Hexagonal Mo3RuSi4 from first principles

This crystal was built from RuIr (P-6m2; itself made from Ru by substitution) by replacing Ir by Si, then replacing 75% of the Ru by Mo in an ordered pattern.

How was it computed?
The DFT code relaxed the cell in PBEsol, with the DFT code's soft PAW datasets, plane waves to 420 eV, Gaussian smearing of 0.1 eV. A copy was also relaxed with the machine-learned potential PET-OMat-S.

Computing times, on virtual CPUs of a shared Intel Xeon (Granite Rapids) server
Method | k-points | One run
PBEsol | 10×7×7 | 68 s on 1 CPU
PET-OMat-S | n/a | under 1 s on 1 CPU
One run is the wall time to compute the 8-atom cell from scratch, at fixed geometry with those k-points, plus any analysis of its bands, orbitals and charges, which differs between methods.

The density of states is a broadened average over interpolated bands, and can be 20% or more from the value at the Fermi level itself.

What does the calculation predict?
Property | PBEsol | PET-OMat-S
Formation energy (eV/atom) | −0.437 | −0.367
Volume per atom (Å³) | 14.10 | 14.45
Bulk modulus (GPa) | n/a | 205
Density of states within 0.4 eV of E_F (states/eV per atom) | 0.38 | n/a

It has no band gap in PBEsol, and the states at the Fermi level are mainly Mo d.

What is known of its stability?
At 0 K, PET-OMat-S finds no imaginary vibration in a supercell of 64 atoms. Its PBEsol energy of mixing from RuSi and MoSi in the P-6m2 structure is −36 meV/atom.

Where are the atoms?
The crystal is hexagonal, P-6m2 (No. 187), with a = 6.075 Å, c = 3.530 Å. Its sites are Mo 3j (0.1657, 0.3314, 0); Ru 1e (2/3, 1/3, 0); Si 3k (0.3456, 0.1728, 1/2), 1d (1/3, 2/3, 1/2).